Y2MnFe3Ge4 (C222)

This crystal was built from YMn2Ge2 (I4/mmm) by replacing 75% of the Mn by Fe in an ordered pattern.

Method
The geometry is from PBEsol (Quantum ESPRESSO, 40 Ry cutoff) under symmetry constraints. Single-point runs followed with r2SCAN (VASP). Values from the machine-learned potential SevenNet-0 follow a separate relaxation.

Computing times, on virtual CPUs of a shared AMD EPYC server
Method | k-points | One run
PBEsol (Quantum ESPRESSO) | 7×6×7 | 6 min on 16 CPUs
r2SCAN (VASP) | 7×6×7 | not given
v2-sregTM (VASP) | 7×6×7 | not given
SevenNet-0 | n/a | under 1 s on 1 CPU
PBEsol+DMFT (w2dynamics) | 6×8×8 | not given
One run is the wall time to compute the 10-atom cell from scratch, at fixed geometry with those k-points, plus any analysis of its bands, orbitals and charges, which differs between methods. DMFT's k-points and times are for primitive cells, which can have fewer atoms, and one run covers its bands and all the iterations of its loop.

The formation energy's elemental references include antiferromagnetic fcc Mn. Bulk Y2MnFe3Ge4 was computed with parallel spins. At its relaxed geometry under PBEsol, one antiparallel start ends about 40 meV per magnetic atom higher, and no other order was tried.

Structure
data_Y2MnFe3Ge4
_symmetry_space_group_name_H-M 'C222'
_symmetry_Int_Tables_number 21
_cell_length_a 5.511
_cell_length_b 10.364
_cell_length_c 5.487
_cell_angle_alpha 90
_cell_angle_beta 90
_cell_angle_gamma 90
loop_
_atom_site_label
_atom_site_fract_x
_atom_site_fract_y
_atom_site_fract_z
Fe1 0 0 0.5
Fe2 0 0.5 0
Fe3 0 0.5 0.5
Mn1 0 0 0
Ge1 0.2508 0.1267 0.2545
Y1 0.25 0.75 0.2483

Stability
At 0 K, SevenNet-0 finds no imaginary vibration in a supercell of 80 atoms. Its PBEsol energy of mixing from YMn2Ge2 and YFe2Ge2 in the I4/mmm structure is +6 meV/atom.

Properties
Formation energy (eV/atom): PBEsol gives −0.522, SevenNet-0 gives −0.512
Spin moment per atom (μB): PBEsol gives 0.50, r2SCAN gives 1.00
Volume per atom (Å³): PBEsol gives 15.67, SevenNet-0 gives 16.66
Bulk modulus (GPa): SevenNet-0 gives 66

It has no band gap in PBEsol, and the states at the Fermi level are mainly Fe d. Dynamical mean-field theory (PBEsol+DMFT in w2dynamics; U = 6.6 eV and J = 0.82 eV on Fe d; U = 6 eV and J = 0.76 eV on Mn d) describes the paramagnet at 600 K. Such results depend on U and J. The paramagnet is a metal whose carriers scatter off the localised d electrons of Mn, so no mass enhancement is given. It has unscreened d moments of up to 2.4 μB.